Pt3Te2Se (R32)

This crystal was built from BeTe (P63/mmc) by replacing Be by Pt, then replacing 33.3% of the Te by Se in an ordered pattern.

How was it computed?
VASP relaxed the cell in r2SCAN, with PBE PAW potentials (Se, Te, Pt), a 450 eV cutoff, Gaussian smearing of 0.1 eV. That geometry also served for the hybrid HSE06 (VASP). A copy was also relaxed with PBEsol (VASP).

Computing times, on virtual CPUs of a shared AMD EPYC server
Method | k-points | One run
r2SCAN (VASP) | 6×6×6 | not given
r2SCAN (GPAW) | 6×6×6 | 3.8 min on 8 CPUs
PBEsol (VASP) | 6×6×6 | not given
SCAN (VASP) | 6×6×6 | not given
mBEEF (VASP) | 6×6×6 | not given
HSE06 (VASP) | 6×6×6 | not given
One run is the wall time to compute the 12-atom cell from scratch, at fixed geometry with those k-points, plus any analysis of its bands, orbitals and charges, which differs between methods. HSE06 (VASP) takes its exact exchange from every second k-point along each axis.

A machine-learned potential finds that this structure, once disturbed, distorts and gains at least 39 meV per atom. HSE06 tends to make a metal's bands too wide and its moments too large, so a GGA is often nearer to measurement. The density of states is a broadened average over interpolated bands, and can be 20% or more from the value at the Fermi level itself. The k-mesh alone can make changes of about 3% in the density of states, so its trend here is hardly resolved.

Where are the atoms?
The crystal is trigonal (R32). Its primitive cell in POSCAR format:
Pt3Te2Se
1.0
4.1524 0 5.5975
-2.0762 3.5961 5.5975
-2.0762 -3.5961 5.5975
Pt Te Se
6 4 2
Direct
0.9963 0.0032 0.999
0.3365 0.3323 0.3296
0.6656 0.6629 0.6699
0.1635 0.1704 0.1677
0.5037 0.501 0.4968
0.8344 0.8301 0.8371
0.0902 0.4167 0.7432
0.4098 0.7568 0.0833
0.75 0.0765 0.4235
0.25 0.9167 0.5833
0.5905 0.2572 0.9238
0.9095 0.5762 0.2428

What does the calculation predict?
Formation energy (eV/atom): r2SCAN gives −0.148, PBEsol gives −0.164
Volume per atom (Å³): r2SCAN gives 20.90, PBEsol gives 20.39
Density of states within 0.4 eV of E_F (states/eV per atom): r2SCAN gives 0.54, HSE06 gives 0.45, PBEsol gives 0.55

It has no band gap in r2SCAN. It has none in HSE06 either.

What is known of its stability?
At 0 K, the machine-learned potential PET-MAD-S 1.6 finds it unstable against strain.